Crystal record: YFeAl2 (Cmcm)

YFeAl2 was derived from YCoAl2 (Cmcm) by replacing Co by Fe.

Method
r2SCAN: meta-GGA DFT, gave the structure
HSE06: hybrid DFT, relaxed for itself
PBEsol: plane-wave DFT, relaxed for itself

Computing times, on virtual CPUs of a shared AMD EPYC server
Method | k-points | One run
r2SCAN | 10×10×5 | 2.8 min on 1 CPU
PBEsol | 10×10×5 | 97 s on 1 CPU
HSE06 | 8×8×4 | 78 s on 8 CPUs
HSE12s | 8×8×4 | 5.2 min on 8 CPUs
One run is the wall time to compute the 8-atom cell from scratch, at fixed geometry with those k-points, plus any analysis of its bands, orbitals and charges, which differs between methods.

r2SCAN tends to overstate a metal's moments. HSE06 tends to make a metal's bands too wide and its moments too large, so a GGA is often nearer to measurement. Bulk YFeAl2 was computed with parallel spins. At its relaxed geometry under PBEsol, the lower of two antiparallel starts ends within 15 meV per magnetic atom, so the true order is left open. That test may not hold for r2SCAN, which finds much larger moments. A review of the runs doubts the spin moment per atom from HSE12s, as the run may have ended in a false, metastable or unconverged electronic or spin state.

Structure
The crystal is orthorhombic (Cmcm). Its primitive cell in fractional coordinates:
a, b, c = 5.566, 5.566, 6.981 Å; α, β, γ = 90°, 90°, 136.99°
Al 0.6501 0.3499 0.0559
Al 0.3499 0.6501 0.9441
Al 0.3499 0.6501 0.5559
Al 0.6501 0.3499 0.4441
Fe 0.2119 0.7881 0.25
Fe 0.7881 0.2119 0.75
Y 0.9327 0.0673 0.25
Y 0.0673 0.9327 0.75

Stability
At 0 K, r2SCAN finds no imaginary vibration at the zone centre, though HSE06 finds it unstable, with imaginary vibration at the zone centre (down to 282i cm⁻¹).

Properties
Property | Method and value
Formation energy (eV/atom) | r2SCAN gives −0.345, HSE06 gives −0.345, PBEsol gives −0.374
Spin moment per atom (μB) | r2SCAN gives 0.53, HSE06 gives 0.58, PBEsol gives 0.18
Volume per atom (Å³) | r2SCAN gives 18.44, HSE06 gives 18.82, PBEsol gives 17.40
Bulk modulus (GPa) | PBEsol gives 88

It has no band gap in r2SCAN, and the states at the Fermi level are mainly Fe d, Al p and Y d. It has none in HSE06 either.